Relaxed structures: ScAlN2

In ScAlN2, every Al atom was replaced by Ga or In. Each began in the structure of ScAlN2, and the atoms and the lattice relaxed within its symmetry.

ScAlN2 (P-4m2), relaxed in PW91+SOC (VASP):
{"group": "P-4m2", "cell": {"a": 3.277, "c": 4.682}, "sites": [["Al", "1c", 0.5, 0.5, 0.5], ["N", "2g", 0, 0.5, 0.2762], ["Sc", "1a", 0, 0, 0]]}

ScGaN2 (P-4m2), relaxed in PW91+SOC (VASP):
{"group": "P-4m2", "cell": {"a": 3.346, "c": 4.719}, "sites": [["Ga", "1c", 0.5, 0.5, 0.5], ["N", "2g", 0, 0.5, 0.265], ["Sc", "1a", 0, 0, 0]]}

ScInN2 (P-4m2), relaxed in PW91+SOC (VASP):
{"group": "P-4m2", "cell": {"a": 3.534, "c": 4.906}, "sites": [["In", "1c", 0.5, 0.5, 0.5], ["N", "2g", 0, 0.5, 0.2354], ["Sc", "1a", 0, 0, 0]]}

ScGaN2 (P-4m2), held on the lattice of ScAlN2, relaxed in PW91+SOC (VASP):
{"group": "P-4m2", "cell": {"a": 3.277, "c": 4.682}, "sites": [["Ga", "1c", 0.5, 0.5, 0.5], ["N", "2g", 0, 0.5, 0.2662], ["Sc", "1a", 0, 0, 0]]}
